W4Ni9 (R-3m)

The starting structure is a calculated one from the Open Quantum Materials Database.

Our DFT code relaxed the cell in r2SCAN, with our DFT code's soft PAW datasets, plane waves to 500 eV, Gaussian smearing of 0.1 eV. That geometry also served for the hybrid HSE06 (our DFT code). A copy was also relaxed with PBEsol (our DFT code) and the machine-learned potential PET-OMat-S.

Computing times, on virtual CPUs of a shared AMD EPYC server
Method | k-points | One run
r2SCAN (our DFT code) | 8×8×8 | 2.2 min on 1 CPU
r2SCAN (VASP) | 8×8×8 | not given
PBEsol (our DFT code) | 8×8×8 | 93 s on 1 CPU
r2SCAN+rVV10 (our DFT code) | 8×8×8 | 55 s on 2 CPUs
HSE06 (our DFT code) | 8×8×8 | 1.8 min on 16 CPUs
PET-OMat-S | n/a | under 1 s on 1 CPU
One run is the wall time to compute the 13-atom cell from scratch, at fixed geometry with those k-points, plus any analysis of its bands, orbitals and charges, which differs between methods.

The properties listed below are for a state with no moment on Ni. HSE06 tends to make a metal's bands too wide and its moments too large, so a GGA is often nearer to measurement. The density of states is a broadened average over interpolated bands, and can be 20% or more from the value at the Fermi level itself.

The crystal is trigonal (R-3m). Its primitive cell in extended XYZ format, in Å:
13
Lattice="-2.3127 4.0058 0 2.3127 4.0058 0 -2.3127 -1.3353 -8.3531" pbc="T T T"
Ni 0 0 0
Ni -2.313 1.335 -5.361
Ni 0 5.341 -2.992
Ni -1.165 3.343 -6.403
Ni -1.148 3.333 -1.95
Ni -2.313 5.331 -6.403
Ni 0 1.345 -1.95
Ni -3.46 3.343 -6.403
Ni 1.148 3.333 -1.95
W 0 2.671 -4.178
W -2.313 4.006 -4.176
W -2.313 1.335 -7.837
W 0 5.341 -0.516

Property | r2SCAN | HSE06 | PBEsol | PET-OMat-S
Formation energy (eV/atom) | 0.017 | n/a | −0.050 | −0.030
Volume per atom (Å³) | 11.91 | n/a | 11.81 | 12.21
Bulk modulus (GPa) | n/a | n/a | 282 | 249
Density of states within 0.4 eV of E_F (states/eV per atom) | 1.10 | 0.71 | 1.16 | n/a
Shear modulus (GPa) | n/a | n/a | 109 | 97
Debye temperature from elasticity (K) | n/a | n/a | 414 | 392

It has no band gap in r2SCAN, and the states at the Fermi level are mainly Ni d and W d. It has none in HSE06 either. The force field MEAM disagrees on the shear modulus, giving 446 GPa.

At 0 K, PBEsol finds no imaginary vibration at the zone centre.